Tetragonal CdZn4Te5 from first principles

The starting structure is that of ZnTe (F-43m), with 1/5 of the Zn replaced by Cd in one ordered arrangement.

Structure relaxed by HSE06 in our DFT code. Relaxed separately: r2SCAN (our DFT code) and the machine-learned potential PET-OMat-S.

Computing times, on virtual CPUs of a shared AMD EPYC server
Method | k-points | One run
HSE06 (our DFT code) | 5×5×5 | 49 s on 8 CPUs
HSE06 (VASP) | 3×3×3 | not given
r2SCAN (our DFT code) | 5×5×5 | 1.7 min on 1 CPU
r2SCAN+D3(BJ)+SOC (our DFT code) | 5×5×5 | 87 s on 2 CPUs
HISS+SOC (our DFT code) | 3×3×3 | 2.6 min on 6 CPUs
PET-OMat-S | n/a | under 1 s on 1 CPU
One run is the wall time to compute the 10-atom cell from scratch, at fixed geometry with those k-points, plus any analysis of its bands, orbitals and charges, which differs between methods. Semilocal runs correct the energies, forces and stresses of HSE06 (VASP) for a coarse k-mesh, and a single run's time leaves them out.

Spin-orbit coupling is left out of the properties listed below, though the crystal holds Te.

data_CdZn4Te5
_symmetry_space_group_name_H-M 'I-4'
_symmetry_Int_Tables_number 82
_cell_length_a 9.841
_cell_length_b 9.841
_cell_length_c 6.232
_cell_angle_alpha 90
_cell_angle_beta 90
_cell_angle_gamma 90
loop_
_atom_site_label
_atom_site_fract_x
_atom_site_fract_y
_atom_site_fract_z
Zn1 0.3033 0.4005 0.2505
Cd1 0.5 0 0.25
Te1 0.1052 0.2919 0.0141
Te2 0 0 0.5

Band gap (eV): HSE06 gives 1.99, r2SCAN gives 1.63
Formation energy (eV/atom): HSE06 gives −0.611, r2SCAN gives −0.561, PET-OMat-S gives −0.471
Volume per atom (Å³): HSE06 gives 30.17, r2SCAN gives 29.78, PET-OMat-S gives 30.79
Bulk modulus (GPa): PET-OMat-S gives 41
Harmonic-mean electron mass (m_e): r2SCAN gives 0.106

In HSE06 the gap is direct; the valence edge is mainly Te p; the conduction edge is mainly Te s and Zn s. Local-orbital WC in the program GPAW disagrees on the band gap, giving 0.95 eV. PBEsol in our DFT code disagrees on the band gap, giving 1.09 eV.

A sample of this composition has been made, with a cell that fits F-43m (Katayama et al., 2003).

At 0 K, PBEsol in our DFT code finds no imaginary vibration at the zone centre.